Relaxed structures: Ti4AuGa3

In Ti4AuGa3, one Ga atom in 12 (site 2 of 2) was replaced by Ge, In or Sn. All runs used one cell of 32 atoms, in which the atoms and the lattice relaxed.

Ge substituting for Ga (site 2 of 2) in Ti4AuGa3 (P4/mmm), 1 in 12, relaxed in r2SCAN:
{"group": "I4mm", "cell": {"a": 5.633, "c": 31.683}, "sites": [["Au", "2a", 0, 0, 0.2501], ["Au", "2a", 0, 0, 0.7504], ["Au", "4b", 0, 0.5, 0.25], ["Ga", "2a", 0, 0, 0.124], ["Ga", "2a", 0, 0, 0.5], ["Ga", "2a", 0, 0, 0.624], ["Ga", "2a", 0, 0, 0.876], ["Ga", "2a", 0, 0, 0.9999], ["Ga", "4b", 0, 0.5, 0.124], ["Ga", "4b", 0, 0.5, 0.376], ["Ga", "4b", 0, 0.5, 0.5], ["Ge", "2a", 0, 0, 0.3759], ["Ti", "8c", 0.2498, 0.2498, 0.4376], ["Ti", "8c", 0.2499, 0.2499, 0.8156], ["Ti", "8c", 0.2499, 0.2499, 0.6846], ["Ti", "8c", 0.25, 0.25, 0.0622]]}

Ge substituting for Ga (site 2 of 2) in Ti4AuGa3 (P4/mmm), 1 in 12, relaxed in PBEsol:
{"group": "I4mm", "cell": {"a": 5.594, "c": 31.408}, "sites": [["Au", "2a", 0, 0, 0.2499], ["Au", "2a", 0, 0, 0.7504], ["Au", "4b", 0, 0.5, 0.2501], ["Ga", "2a", 0, 0, 0.1241], ["Ga", "2a", 0, 0, 0.5], ["Ga", "2a", 0, 0, 0.6241], ["Ga", "2a", 0, 0, 0.876], ["Ga", "2a", 0, 0, 0.9998], ["Ga", "4b", 0, 0.5, 0.124], ["Ga", "4b", 0, 0.5, 0.3759], ["Ga", "4b", 0, 0.5, 0.4999], ["Ge", "2a", 0, 0, 0.3758], ["Ti", "8c", 0.2498, 0.2498, 0.4374], ["Ti", "8c", 0.2499, 0.2499, 0.6846], ["Ti", "8c", 0.25, 0.25, 0.0624], ["Ti", "8c", 0.25, 0.25, 0.8156]]}

In substituting for Ga (site 2 of 2) in Ti4AuGa3 (P4/mmm), 1 in 12, relaxed in r2SCAN:
{"group": "I4mm", "cell": {"a": 5.66, "c": 31.846}, "sites": [["Au", "2a", 0, 0, 0.2496], ["Au", "2a", 0, 0, 0.7484], ["Au", "4b", 0, 0.5, 0.2487], ["Ga", "2a", 0, 0, 0.0016], ["Ga", "2a", 0, 0, 0.1238], ["Ga", "2a", 0, 0, 0.5009], ["Ga", "2a", 0, 0, 0.6239], ["Ga", "2a", 0, 0, 0.8762], ["Ga", "4b", 0, 0.5, 0.0012], ["Ga", "4b", 0, 0.5, 0.1238], ["Ga", "4b", 0, 0.5, 0.3761], ["In", "2a", 0, 0, 0.3765], ["Ti", "8c", 0.2465, 0.2465, 0.8132], ["Ti", "8c", 0.2466, 0.2466, 0.9406], ["Ti", "8c", 0.2498, 0.2498, 0.5623], ["Ti", "8c", 0.2499, 0.2499, 0.1838]]}

In substituting for Ga (site 2 of 2) in Ti4AuGa3 (P4/mmm), 1 in 12, relaxed in PBEsol:
{"group": "I4mm", "cell": {"a": 5.623, "c": 31.543}, "sites": [["Au", "2a", 0, 0, 0.2497], ["Au", "2a", 0, 0, 0.7483], ["Au", "4b", 0, 0.5, 0.2487], ["Ga", "2a", 0, 0, 0.0016], ["Ga", "2a", 0, 0, 0.1239], ["Ga", "2a", 0, 0, 0.5008], ["Ga", "2a", 0, 0, 0.6239], ["Ga", "2a", 0, 0, 0.8762], ["Ga", "4b", 0, 0.5, 0.0012], ["Ga", "4b", 0, 0.5, 0.1239], ["Ga", "4b", 0, 0.5, 0.3761], ["In", "2a", 0, 0, 0.3765], ["Ti", "8c", 0.2465, 0.2465, 0.8132], ["Ti", "8c", 0.2465, 0.2465, 0.9404], ["Ti", "8c", 0.2498, 0.2498, 0.5624], ["Ti", "8c", 0.2498, 0.2498, 0.1839]]}

Sn substituting for Ga (site 2 of 2) in Ti4AuGa3 (P4/mmm), 1 in 12, relaxed in r2SCAN:
{"group": "I4mm", "cell": {"a": 5.659, "c": 31.885}, "sites": [["Au", "2a", 0, 0, 0.2493], ["Au", "2a", 0, 0, 0.7484], ["Au", "4b", 0, 0.5, 0.2487], ["Ga", "2a", 0, 0, 0.0017], ["Ga", "2a", 0, 0, 0.1239], ["Ga", "2a", 0, 0, 0.5011], ["Ga", "2a", 0, 0, 0.6239], ["Ga", "2a", 0, 0, 0.8762], ["Ga", "4b", 0, 0.5, 0.0014], ["Ga", "4b", 0, 0.5, 0.1239], ["Ga", "4b", 0, 0.5, 0.376], ["Sn", "2a", 0, 0, 0.3763], ["Ti", "8c", 0.2462, 0.2462, 0.8129], ["Ti", "8c", 0.2468, 0.2468, 0.9406], ["Ti", "8c", 0.2498, 0.2498, 0.5625], ["Ti", "8c", 0.25, 0.25, 0.1837]]}

Sn substituting for Ga (site 2 of 2) in Ti4AuGa3 (P4/mmm), 1 in 12, relaxed in PBEsol:
{"group": "I4mm", "cell": {"a": 5.619, "c": 31.604}, "sites": [["Au", "2a", 0, 0, 0.2494], ["Au", "2a", 0, 0, 0.7483], ["Au", "4b", 0, 0.5, 0.2488], ["Ga", "2a", 0, 0, 0.0017], ["Ga", "2a", 0, 0, 0.1239], ["Ga", "2a", 0, 0, 0.501], ["Ga", "2a", 0, 0, 0.6239], ["Ga", "2a", 0, 0, 0.8762], ["Ga", "4b", 0, 0.5, 0.0013], ["Ga", "4b", 0, 0.5, 0.1239], ["Ga", "4b", 0, 0.5, 0.376], ["Sn", "2a", 0, 0, 0.3763], ["Ti", "8c", 0.2462, 0.2462, 0.813], ["Ti", "8c", 0.2467, 0.2467, 0.9404], ["Ti", "8c", 0.2498, 0.2498, 0.5627], ["Ti", "8c", 0.2499, 0.2499, 0.1837]]}
